Relaxed structures: Ag5In4

One point defect at a time was put into Ag5In4: Ag vacancy (next to 6 Ag and 6 In); In vacancy (next to 9 Ag and 3 In); Ag-on-In antisite (next to 9 Ag and 3 In). The perfect cell has 36 atoms. Its lattice was held, and the atoms relaxed.

Ag5In4 (P-1), relaxed in PBEsol:
{"group": "P-1", "cell": {"a": 4.272, "b": 5.009, "c": 9.182, "alpha": 95.58, "beta": 101.08, "gamma": 112.99}, "sites": [["Ag", "1a", 0, 0, 0], ["Ag", "2i", 0.1191, 0.7787, 0.4472], ["Ag", "2i", 0.4333, 0.1132, 0.7685], ["In", "2i", 0.2247, 0.5587, 0.8885], ["In", "2i", 0.3224, 0.3177, 0.3373]]}

A neutral Ag vacancy (next to 6 Ag and 6 In) in Ag5In4 (P-1), 36-atom cell, relaxed in r2SCAN:
35
Lattice="-8.6271 0.1276 0.4243 0.2494 -9.2747 -0.2868 1.9662 -1.7528 8.921" pbc="T T T"
Ag -2.086 -4.592 0.014
Ag -6.354 -4.533 0.25
In -1.947 -7.422 0.792
In 0.048 -2.738 1.012
In -6.269 -7.289 1.101
In -4.318 -2.651 1.235
Ag -0.057 -5.52 1.979
Ag -4.191 -5.476 2.092
Ag -2.274 -0.792 2.257
Ag -6.57 -0.791 2.457
In 0.231 -8.278 2.784
In -4.155 -8.263 3.043
In -2.136 -3.645 3.098
In -6.421 -3.904 3.326
Ag -2.16 -6.362 4.014
Ag -0.099 -1.747 3.991
Ag -4.45 -1.736 4.23
Ag -1.989 -9.182 4.832
Ag 0 -4.563 4.894
Ag -6.31 -9.123 5.022
Ag -4.265 -4.504 5.123
In 0.093 -7.272 5.682
In -4.375 -7.186 5.941
In -2.26 -2.59 6.069
In -6.578 -2.592 6.185
Ag 0.184 -10.116 6.618
Ag -4.196 -10.05 6.87
Ag -2.134 -5.457 6.922
Ag -6.471 -5.369 7.133
In -2.126 -8.214 7.804
In -0.121 -3.59 8.004
In -6.45 -8.098 8.109
In -4.436 -3.552 8.175
Ag -2.347 -1.688 9.106
Ag -6.569 -1.635 9.212

A neutral Ag vacancy (next to 6 Ag and 6 In) in Ag5In4 (P-1), 36-atom cell, relaxed in PBEsol:
35
Lattice="-8.5371 0.1111 0.3056 0.2329 -9.2258 -0.1431 2.0551 -1.8707 8.7518" pbc="T T T"
Ag -2.045 -4.575 0.023
Ag -6.268 -4.532 0.208
In -1.954 -7.405 0.877
In 0.079 -2.769 1.015
In -6.206 -7.284 1.117
In -4.251 -2.691 1.172
Ag 0.001 -5.567 1.959
Ag -4.1 -5.529 2.06
Ag -2.174 -0.869 2.131
Ag -6.437 -0.871 2.297
In 0.246 -8.314 2.842
In -4.083 -8.313 3.023
In -2.073 -3.712 3.029
In -6.318 -3.999 3.232
Ag -0.03 -1.818 3.904
Ag -2.066 -6.419 3.96
Ag -4.33 -1.81 4.087
Ag -1.938 -9.197 4.82
Ag 0.026 -4.586 4.856
Ag -6.215 -9.137 4.958
Ag -4.165 -4.545 5.011
In 0.151 -7.28 5.678
In -4.285 -7.198 5.851
In -2.161 -2.634 5.928
In -6.442 -2.633 6.001
Ag 0.224 -10.123 6.621
Ag -4.111 -10.062 6.807
Ag -2.07 -5.496 6.837
Ag -6.361 -5.4 6.993
In -2.038 -8.268 7.718
In -0.022 -3.674 7.855
In -6.298 -8.172 7.959
In -4.298 -3.63 7.977
Ag -2.225 -1.811 8.877
Ag -6.438 -1.757 8.983

A neutral In vacancy (next to 9 Ag and 3 In) in Ag5In4 (P-1), 36-atom cell, relaxed in r2SCAN:
35
Lattice="-8.6271 0.1276 0.4243 0.2494 -9.2747 -0.2868 1.9662 -1.7528 8.921" pbc="T T T"
Ag -4.234 -9.169 0.024
Ag -1.996 -4.594 0.009
Ag -6.448 -4.503 0.225
In -1.861 -7.463 0.649
In 0.228 -2.83 1.083
In -4.425 -2.687 1.223
In -6.471 -7.128 1.405
Ag -0.064 -5.506 2.069
Ag -2.2 -0.849 2.075
Ag -4.444 -5.342 2.334
Ag -6.521 -0.73 2.409
In -4.061 -8.267 2.932
In 0.105 -8.291 2.966
In -2.159 -3.695 3.028
Ag -0.115 -1.799 3.873
Ag -2.173 -6.394 4.024
Ag -4.233 -1.761 4.085
Ag -6.554 -6.108 4.332
Ag -1.944 -9.204 4.848
Ag -6.181 -9.221 4.915
Ag -0.152 -4.569 4.99
Ag -4.189 -4.504 5.13
In -6.459 -2.855 5.473
In -4.274 -7.224 5.922
In -0.1 -7.286 5.976
In -2.176 -2.582 6.145
Ag 0.445 -10.279 6.409
Ag -4.109 -10.086 6.752
Ag -2.206 -5.392 7.1
Ag -6.545 -5.365 7.163
In -6.322 -8.232 7.92
In -2.297 -8.135 8.129
In -0.042 -3.56 8.08
In -4.547 -3.492 8.086
Ag -6.518 -1.637 9.288

A neutral In vacancy (next to 9 Ag and 3 In) in Ag5In4 (P-1), 36-atom cell, relaxed in PBEsol:
35
Lattice="-8.5371 0.1111 0.3056 0.2329 -9.2258 -0.1431 2.0551 -1.8707 8.7518" pbc="T T T"
Ag -2.015 -4.558 0.046
Ag -6.34 -4.525 0.171
Ag -4.317 0.051 0.175
In -1.938 -7.379 0.883
In 0.248 -2.85 1.122
In -6.272 -7.223 1.227
In -4.391 -2.723 1.228
Ag 0.069 -5.543 2.013
Ag -2.141 -0.918 2.018
Ag -4.284 -5.427 2.197
Ag -6.416 -0.807 2.306
In 0.172 -8.348 2.91
In -4.037 -8.316 3.002
In -2.083 -3.754 2.974
Ag -0.095 -1.838 3.882
Ag -2.083 -6.439 3.957
Ag -4.155 -1.813 4.01
Ag -6.373 -6.231 4.136
Ag -6.169 -9.186 4.938
Ag -1.911 -9.202 4.871
Ag -0.053 -4.609 4.864
Ag -4.137 -4.554 4.978
In -6.359 -2.826 5.444
In 0.035 -7.292 5.817
In -4.204 -7.229 5.896
In -2.119 -2.655 5.982
Ag 0.358 -10.238 6.557
Ag -4.115 -10.109 6.761
Ag -6.386 -5.394 6.945
Ag -2.097 -5.449 6.931
In -2.084 -8.262 7.86
In -6.291 -8.228 7.903
In 0.068 -3.679 7.89
In -4.382 -3.591 7.917
Ag -6.399 -1.759 9.028

A neutral Ag-on-In antisite (next to 9 Ag and 3 In) in Ag5In4 (P-1), 36-atom cell, relaxed in r2SCAN:
36
Lattice="-8.6271 0.1276 0.4243 0.2494 -9.2747 -0.2868 1.9662 -1.7528 8.921" pbc="T T T"
Ag -2.149 -4.575 0.114
Ag -6.515 -4.498 0.385
In -1.842 -7.444 0.68
In 0.075 -2.752 0.997
In -6.428 -7.241 1.294
In -4.38 -2.665 1.274
Ag -0.025 -5.508 2.012
Ag -2.188 -0.864 2.113
Ag -4.386 -5.414 2.293
Ag -6.548 -0.738 2.372
In -4.044 -8.299 2.896
In 0.089 -8.31 2.937
In -2.141 -3.694 3.077
Ag -6.484 -3.554 3.268
Ag -0.049 -1.813 3.91
Ag -2.153 -6.384 4.018
Ag -4.359 -1.739 4.155
Ag -6.519 -6.263 4.276
Ag -1.971 -9.215 4.818
Ag -6.226 -9.152 4.929
Ag 0.002 -4.586 4.899
Ag -4.321 -4.499 5.109
In -4.246 -7.245 5.914
In -0.096 -7.266 5.95
In -2.204 -2.624 6.031
In -6.503 -2.634 6.053
Ag 0.279 -10.169 6.505
Ag -4.09 -10.066 6.78
Ag -2.199 -5.42 6.997
Ag -6.463 -5.399 7.139
In -6.364 -8.167 7.987
In -0.064 -3.612 7.962
In -2.311 -8.122 8.142
In -4.396 -3.562 8.109
Ag -2.284 -1.701 9.047
Ag -6.462 -1.666 9.109

A neutral Ag-on-In antisite (next to 9 Ag and 3 In) in Ag5In4 (P-1), 36-atom cell, relaxed in PBEsol:
36
Lattice="-8.5371 0.1111 0.3056 0.2329 -9.2258 -0.1431 2.0551 -1.8707 8.7518" pbc="T T T"
Ag -2.075 -4.556 0.064
Ag -6.332 -4.528 0.232
In -1.955 -7.352 0.944
In 0.12 -2.808 1.005
In -6.227 -7.309 1.124
In -4.301 -2.713 1.194
Ag 0.092 -5.557 1.98
Ag -2.143 -0.923 2.059
Ag -4.258 -5.476 2.183
Ag -6.425 -0.83 2.26
In 0.182 -8.372 2.874
In -4.052 -8.323 3.02
In -2.07 -3.762 3.001
Ag -6.353 -3.63 3.126
Ag -0.015 -1.868 3.873
Ag -2.075 -6.431 3.974
Ag -4.26 -1.803 4.045
Ag -6.353 -6.326 4.112
Ag -1.914 -9.221 4.822
Ag 0.065 -4.619 4.81
Ag -6.194 -9.14 4.952
Ag -4.224 -4.542 4.973
In 0.055 -7.296 5.783
In -4.21 -7.224 5.928
In -6.387 -2.668 5.875
In -2.137 -2.672 5.899
Ag 0.265 -10.175 6.591
Ag -4.072 -10.077 6.763
Ag -2.096 -5.464 6.861
Ag -6.363 -5.419 6.991
In -2.054 -8.262 7.828
In 0.013 -3.69 7.827
In -4.297 -3.609 7.937
In -6.325 -8.205 7.969
Ag -2.173 -1.829 8.877
Ag -6.437 -1.775 8.995
